ScZr5Ru4 (P4/mmm)

The starting structure is a calculated one from the Alexandria database (agm006033834).

We optimised the atoms and lattice with plane-wave r2SCAN in our DFT code, keeping the symmetry. We then ran the hybrid HSE06 (our DFT code) on the result. For comparison we relaxed it with PBEsol (our DFT code) and the machine-learned potential PET-OMat-S.

Computing times, on virtual CPUs of a shared AMD EPYC server
Method | k-points | One run
r2SCAN (our DFT code) | 11×11×2 | 67 s on 1 CPU
r2SCAN (VASP) | 11×11×2 | not given
PBEsol (our DFT code) | 11×11×2 | 35 s on 1 CPU
r2SCAN+rVV10 (our DFT code) | 11×11×2 | 44 s on 1 CPU
OFR2 (VASP) | 11×11×2 | not given
HSE06 (our DFT code) | 10×10×2 | 87 s on 8 CPUs
PET-OMat-S | n/a | under 1 s on 1 CPU
One run is the wall time to compute the 10-atom cell from scratch, at fixed geometry with those k-points, plus any analysis of its bands, orbitals and charges, which differs between methods.

HSE06 tends to make a metal's bands too wide and its moments too large, so a GGA is often nearer to measurement. The density of states is a broadened average over interpolated bands, and can be 20% or more from the value at the Fermi level itself.

{"space_group": "P4/mmm (No. 123)", "abc_angstrom": [3.27, 3.27, 17.284], "angles": [90, 90, 90], "sites": [["Sc", "1a", 0, 0, 0], ["Zr", "1d", 0.5, 0.5, 0.5], ["Zr", "2h", 0.5, 0.5, 0.1241], ["Zr", "2h", 0.5, 0.5, 0.3115], ["Ru", "2g", 0, 0, 0.2175], ["Ru", "2g", 0, 0, 0.4058]]}

At 0 K, PBEsol finds no imaginary vibration at the zone centre.

Formation energy (eV/atom): r2SCAN gives −0.536, PBEsol gives −0.474, PET-OMat-S gives −0.480
Volume per atom (Å³): r2SCAN gives 18.48, PBEsol gives 17.92, PET-OMat-S gives 18.65
Bulk modulus (GPa): PBEsol gives 145, PET-OMat-S gives 119
Density of states at E_F (states/eV per atom): r2SCAN gives 0.78, HSE06 gives 0.57, PBEsol gives 0.83
Shear modulus (GPa): PBEsol gives 63, PET-OMat-S gives 56
Debye temperature from elasticity (K): PBEsol gives 349, PET-OMat-S gives 331
Highest phonon at Γ (cm⁻¹): PBEsol gives 265, PET-OMat-S gives 258

It has no band gap in r2SCAN, and the states at the Fermi level are mainly Zr d and Sc d. It has none in HSE06 either.